Relaxed structures: MgZnO2

In MgZnO2, every Zn atom was replaced by Cu or Sn. Each began in the structure of MgZnO2, and the atoms and the lattice relaxed within its symmetry.

MgCuO2 (P3m1), spin-polarized, relaxed in PBEsol (VASP):
{"group": "P3m1", "cell": {"a": 3.237, "c": 10.162}, "sites": [["Cu", "1a", 0, 0, 0.2523], ["Cu", "1c", "2/3", "1/3", 0.5016], ["Mg", "1a", 0, 0, 0.7519], ["Mg", "1c", "2/3", "1/3", 0.0059], ["O", "1a", 0, 0, 0.0572], ["O", "1a", 0, 0, 0.5542], ["O", "1c", "2/3", "1/3", 0.3067], ["O", "1c", "2/3", "1/3", 0.8098]]}

MgSnO2 (P3m1), unstable to distortion according to a learned potential, relaxed in PBEsol (VASP):
{"group": "P3m1", "cell": {"a": 3.38, "c": 12.693}, "sites": [["Mg", "1a", 0, 0, 0.7925], ["Mg", "1c", "2/3", "1/3", 0.9621], ["O", "1a", 0, 0, 0.6253], ["O", "1a", 0, 0, 0.9757], ["O", "1c", "2/3", "1/3", 0.3094], ["O", "1c", "2/3", "1/3", 0.8006], ["Sn", "1a", 0, 0, 0.2271], ["Sn", "1c", "2/3", "1/3", 0.5467]]}

MgSnO2 (P3m1), held on the lattice of MgZnO2, relaxed in PBEsol (VASP):
{"group": "P3m1", "cell": {"a": 3.264, "c": 10.287}, "sites": [["Mg", "1a", 0, 0, 0.7918], ["Mg", "1c", "2/3", "1/3", 0.9842], ["O", "1a", 0, 0, 0.6052], ["O", "1a", 0, 0, 0.9827], ["O", "1c", "2/3", "1/3", 0.34], ["O", "1c", "2/3", "1/3", 0.789], ["Sn", "1a", 0, 0, 0.2136], ["Sn", "1c", "2/3", "1/3", 0.5328]]}
